Relaxed structures: BaSi7P10

Biaxial strain was applied to BaSi7P10 in the (001) plane. Positive strain is tensile. The atoms and the rest of the lattice relaxed, so that the only stress is the imposed one.

BaSi7P10 (P1), relaxed in PBEsol (GPAW):
18
Lattice="-6.174 -0.0001 0.0004 2.1414 -7.7803 0 1.2161 2.7679 7.5243" pbc="T T T"
Ba -4.028 -7.778 0.002
P -0.881 -6.37 0.572
Si -0.096 -4.31 0.656
P -4.073 -4.55 1.214
Si -3.073 -2.5 1.285
P -0.916 -2.618 1.918
P -4.243 -1.027 2.604
Si -3.056 0.909 2.721
Si 2.06 -5.182 3.377
P -0.945 0.505 3.397
Si -0.985 -3.559 3.959
P -2.039 -5.544 4.238
Si -4.096 -1.899 4.674
P 1.054 -3.892 4.93
P -2.041 -2.318 5.522
Si -1.02 -0.269 5.561
P 1.162 -0.444 6.161
P -1.889 1.293 6.854

BaSi7P10 (P1), -1.6% biaxial strain in the (001) plane, relaxed in HSE06 (VASP):
18
Lattice="-6.0947 0.0009 -0.0245 2.1152 -7.7099 -0.0095 1.2314 2.7606 7.6576" pbc="T T T"
P -0.851 -6.306 0.623
Si -0.083 -4.265 0.657
P -4.013 -4.499 1.239
Si -3.03 -2.47 1.306
P -0.896 -2.596 1.925
P -4.162 -1.014 2.655
Si -2.997 0.905 2.761
Si 2.045 -5.131 3.414
P -0.931 0.515 3.513
Si -0.953 -3.496 3.971
P -1.993 -5.465 4.231
Si -4.032 -1.862 4.722
P 1.049 -3.841 4.941
P -1.995 -2.282 5.542
Si -1 -0.245 5.669
P 1.158 -0.46 6.269
P -1.845 1.268 7.003
Ba -2.716 -4.948 7.596

BaSi7P10 (P1), -1.6% biaxial strain in the (001) plane, relaxed in PBEsol (GPAW):
18
Lattice="-6.0752 -0.0002 -0.011 2.107 -7.6557 -0.0152 1.2112 2.7427 7.5961" pbc="T T T"
P -0.875 -6.278 0.563
Si -0.087 -4.227 0.648
P -3.984 -4.502 1.206
Si -3.022 -2.451 1.289
P -0.876 -2.535 1.924
P -4.208 -1.016 2.623
Si -3.002 0.89 2.728
Si 2.032 -5.1 3.387
P -0.917 0.47 3.444
Si -0.957 -3.479 3.965
P -1.99 -5.459 4.243
Si -4.029 -1.848 4.704
P 1.042 -3.838 4.965
P -1.997 -2.28 5.56
Si -1.006 -0.234 5.623
P 1.167 -0.393 6.22
P -1.865 1.317 6.93
Ba -2.742 -4.903 7.542

BaSi7P10 (P1), -1.6% biaxial strain in the (001) plane, relaxed in r2SCAN (VASP):
18
Lattice="-6.1116 -0.0013 -0.0199 2.1183 -7.7317 -0.013 1.23 2.771 7.6751" pbc="T T T"
P -0.859 -6.315 0.629
Si -0.083 -4.277 0.658
P -4.03 -4.508 1.25
Si -3.042 -2.479 1.309
P -0.907 -2.612 1.931
P -4.168 -1.017 2.667
Si -3.008 0.907 2.767
Si 2.05 -5.146 3.42
P -0.94 0.526 3.526
Si -0.96 -3.507 3.985
P -2.001 -5.481 4.237
Si -4.044 -1.867 4.736
P 1.054 -3.847 4.942
P -2.002 -2.284 5.552
Si -1.005 -0.245 5.682
P 1.154 -0.466 6.281
P -1.861 1.258 7.019
Ba -2.736 -4.961 7.613

BaSi7P10 (P1), -0.8% biaxial strain in the (001) plane, relaxed in HSE06 (VASP):
18
Lattice="-6.1443 0.0009 -0.0198 2.1324 -7.7726 -0.0018 1.2347 2.7734 7.6225" pbc="T T T"
P -0.853 -6.352 0.627
Si -0.086 -4.306 0.661
P -4.058 -4.523 1.242
Si -3.056 -2.496 1.304
P -0.916 -2.637 1.922
P -4.18 -1.02 2.645
Si -3.024 0.915 2.757
Si 2.059 -5.172 3.409
P -0.944 0.532 3.489
Si -0.967 -3.536 3.969
P -2.018 -5.508 4.228
Si -4.065 -1.888 4.706
P 1.056 -3.868 4.924
P -2.017 -2.301 5.523
Si -1.007 -0.262 5.638
P 1.156 -0.485 6.239
P -1.856 1.257 6.966
Ba -4.881 2.77 7.591

BaSi7P10 (P1), -0.8% biaxial strain in the (001) plane, relaxed in PBEsol (GPAW):
18
Lattice="-6.1246 -0.0002 -0.0059 2.1241 -7.7179 -0.0069 1.2142 2.7546 7.5588" pbc="T T T"
P -0.878 -6.324 0.567
Si -0.091 -4.269 0.652
P -4.028 -4.526 1.209
Si -3.047 -2.476 1.286
P -0.896 -2.577 1.921
P -4.226 -1.022 2.613
Si -3.029 0.899 2.723
Si 2.046 -5.141 3.382
P -0.931 0.487 3.418
Si -0.971 -3.519 3.961
P -2.015 -5.502 4.241
Si -4.062 -1.874 4.688
P 1.048 -3.866 4.947
P -2.019 -2.3 5.54
Si -1.012 -0.252 5.591
P 1.165 -0.418 6.19
P -1.877 1.305 6.89
Ba -2.775 -4.957 7.534

BaSi7P10 (P1), -0.8% biaxial strain in the (001) plane, relaxed in r2SCAN (VASP):
18
Lattice="-6.1613 -0.0013 -0.0146 2.1355 -7.7946 -0.0051 1.2327 2.7834 7.6384" pbc="T T T"
P -0.862 -6.361 0.632
Si -0.087 -4.318 0.663
P -4.075 -4.533 1.253
Si -3.067 -2.505 1.307
P -0.927 -2.653 1.929
P -4.187 -1.024 2.656
Si -3.035 0.916 2.762
Si 2.064 -5.188 3.415
P -0.953 0.542 3.501
Si -0.974 -3.547 3.982
P -2.025 -5.524 4.235
Si -4.078 -1.893 4.72
P 1.06 -3.874 4.925
P -2.024 -2.303 5.533
Si -1.012 -0.262 5.65
P 1.153 -0.491 6.25
P -1.875 1.246 6.98
Ba -2.77 -5.016 7.606

BaSi7P10 (P1), +0.8% biaxial strain in the (001) plane, relaxed in HSE06 (VASP):
18
Lattice="-6.2433 0.0009 -0.0071 2.1668 -7.8979 0.0114 1.2384 2.8009 7.5566" pbc="T T T"
Ba 0.009 -0.016 0.018
P -0.859 -6.442 0.636
Si -0.095 -4.387 0.67
P -4.148 -4.572 1.252
Si -3.108 -2.548 1.303
P -0.958 -2.719 1.918
P -4.218 -1.031 2.627
Si -3.077 0.936 2.752
Si 2.085 -5.253 3.399
P -0.972 0.567 3.449
Si -0.996 -3.612 3.965
P -2.066 -5.591 4.224
Si -4.132 -1.936 4.677
P 1.069 -3.92 4.891
P -2.06 -2.337 5.488
Si -1.021 -0.295 5.581
P 1.152 -0.535 6.184
P -1.882 1.23 6.898

BaSi7P10 (P1), +0.8% biaxial strain in the (001) plane, relaxed in PBEsol (GPAW):
18
Lattice="-6.2234 -0.0003 0.0093 2.1584 -7.8424 0.0064 1.2152 2.7809 7.4907" pbc="T T T"
Ba -0.009 -0.003 0.016
P -0.888 -6.415 0.579
Si -0.101 -4.351 0.66
P -4.12 -4.575 1.221
Si -3.1 -2.526 1.286
P -0.938 -2.659 1.916
P -4.262 -1.032 2.596
Si -3.084 0.92 2.72
Si 2.073 -5.223 3.371
P -0.961 0.522 3.378
Si -0.999 -3.597 3.957
P -2.064 -5.585 4.239
Si -4.129 -1.923 4.661
P 1.061 -3.918 4.913
P -2.064 -2.337 5.506
Si -1.028 -0.286 5.533
P 1.158 -0.469 6.133
P -1.904 1.279 6.82

BaSi7P10 (P1), +0.8% biaxial strain in the (001) plane, relaxed in r2SCAN (VASP):
18
Lattice="-6.2607 -0.0013 -0.002 2.17 -7.9203 0.0077 1.2366 2.8115 7.5721" pbc="T T T"
Ba 0.005 -0.013 0.017
P -0.87 -6.451 0.642
Si -0.096 -4.398 0.671
P -4.165 -4.583 1.262
Si -3.119 -2.557 1.306
P -0.968 -2.733 1.925
P -4.225 -1.035 2.637
Si -3.088 0.937 2.757
Si 2.091 -5.269 3.405
P -0.981 0.576 3.46
Si -1.003 -3.624 3.977
P -2.074 -5.608 4.232
Si -4.145 -1.942 4.691
P 1.073 -3.927 4.892
P -2.067 -2.341 5.498
Si -1.026 -0.295 5.592
P 1.149 -0.54 6.194
P -1.9 1.22 6.911

BaSi7P10 (P1), +1.6% biaxial strain in the (001) plane, relaxed in HSE06 (VASP):
18
Lattice="-6.2929 0.0009 0.0014 2.184 -7.9606 0.0174 1.2375 2.8146 7.523" pbc="T T T"
Ba -0.01 -0.023 0.033
P -0.865 -6.487 0.642
Si -0.1 -4.427 0.674
P -4.194 -4.598 1.257
Si -3.134 -2.574 1.303
P -0.979 -2.759 1.917
P -4.237 -1.037 2.618
Si -3.104 0.946 2.75
Si 2.098 -5.294 3.393
P -0.988 0.584 3.43
Si -1.011 -3.651 3.964
P -2.09 -5.633 4.224
Si -4.166 -1.96 4.663
P 1.076 -3.946 4.874
P -2.082 -2.355 5.471
Si -1.028 -0.312 5.553
P 1.149 -0.56 6.155
P -1.896 1.216 6.864

BaSi7P10 (P1), +1.6% biaxial strain in the (001) plane, relaxed in PBEsol (GPAW):
18
Lattice="-6.2728 -0.0003 0.0174 2.1755 -7.9047 0.0105 1.2149 2.7963 7.4594" pbc="T T T"
Ba -0.021 -0.005 0.027
P -0.891 -6.46 0.583
Si -0.106 -4.391 0.664
P -4.166 -4.598 1.226
Si -3.127 -2.551 1.286
P -0.959 -2.699 1.914
P -4.281 -1.037 2.588
Si -3.111 0.931 2.72
Si 2.085 -5.262 3.365
P -0.977 0.541 3.36
Si -1.015 -3.635 3.956
P -2.089 -5.626 4.237
Si -4.164 -1.947 4.648
P 1.067 -3.943 4.896
P -2.086 -2.354 5.49
Si -1.037 -0.302 5.506
P 1.155 -0.494 6.105
P -1.917 1.266 6.787

BaSi7P10 (P1), +1.6% biaxial strain in the (001) plane, relaxed in r2SCAN (VASP):
18
Lattice="-6.3103 -0.0013 0.006 2.1872 -7.9832 0.0128 1.2365 2.8261 7.5395" pbc="T T T"
Ba -0.011 -0.018 0.031
P -0.875 -6.495 0.646
Si -0.102 -4.438 0.674
P -4.211 -4.608 1.266
Si -3.146 -2.583 1.306
P -0.989 -2.773 1.923
P -4.245 -1.04 2.628
Si -3.115 0.948 2.756
Si 2.104 -5.31 3.398
P -0.995 0.592 3.442
Si -1.017 -3.662 3.976
P -2.098 -5.65 4.231
Si -4.179 -1.965 4.677
P 1.081 -3.953 4.875
P -2.089 -2.358 5.481
Si -1.034 -0.312 5.564
P 1.146 -0.564 6.166
P -1.914 1.207 6.878

BaSi7P10 (P1), +1.6% biaxial strain in the (001) plane, other dimensions held, relaxed in HSE06 (VASP):
18
Lattice="-6.2929 0.001 -0.0139 2.184 -7.9606 0.0052 1.2563 2.8315 7.5885" pbc="T T T"
Ba 0.01 -0.024 0.027
P -0.846 -6.489 0.644
Si -0.094 -4.424 0.669
P -4.189 -4.591 1.254
Si -3.13 -2.568 1.306
P -0.973 -2.754 1.914
P -4.228 -1.029 2.632
Si -3.094 0.952 2.768
Si 2.102 -5.285 3.409
P -0.982 0.592 3.472
Si -1.003 -3.636 3.969
P -2.085 -5.62 4.224
Si -4.16 -1.95 4.682
P 1.077 -3.937 4.891
P -2.075 -2.347 5.489
Si -1.022 -0.3 5.6
P 1.159 -0.553 6.201
P -1.879 1.228 6.924

BaSi7P10 (P1), +1.6% biaxial strain in the (001) plane, other dimensions held, relaxed in PBEsol (GPAW):
18
Lattice="-6.2728 -0.0003 0.0002 2.1755 -7.9046 0 1.2359 2.8122 7.5242" pbc="T T T"
Ba -0.002 -0.008 0.023
P -0.872 -6.463 0.586
Si -0.1 -4.388 0.658
P -4.16 -4.592 1.221
Si -3.122 -2.545 1.288
P -0.952 -2.694 1.91
P -4.271 -1.029 2.601
Si -3.099 0.937 2.737
Si 2.09 -5.254 3.382
P -0.969 0.548 3.401
Si -1.006 -3.62 3.961
P -2.082 -5.613 4.237
Si -4.157 -1.937 4.666
P 1.069 -3.935 4.914
P -2.078 -2.347 5.506
Si -1.029 -0.29 5.553
P 1.165 -0.488 6.151
P -1.897 1.279 6.847

BaSi7P10 (P1), +1.6% biaxial strain in the (001) plane, other dimensions held, relaxed in r2SCAN (VASP):
18
Lattice="-6.3104 -0.0013 -0.0087 2.1872 -7.9832 0.0013 1.2545 2.8422 7.6039" pbc="T T T"
Ba 0.007 -0.02 0.026
P -0.858 -6.497 0.649
Si -0.095 -4.435 0.669
P -4.206 -4.603 1.263
Si -3.142 -2.578 1.308
P -0.983 -2.767 1.92
P -4.237 -1.033 2.642
Si -3.105 0.953 2.773
Si 2.107 -5.301 3.415
P -0.99 0.601 3.482
Si -1.01 -3.647 3.982
P -2.093 -5.637 4.232
Si -4.174 -1.956 4.696
P 1.082 -3.944 4.893
P -2.082 -2.351 5.499
Si -1.028 -0.3 5.61
P 1.156 -0.557 6.211
P -1.897 1.219 6.937
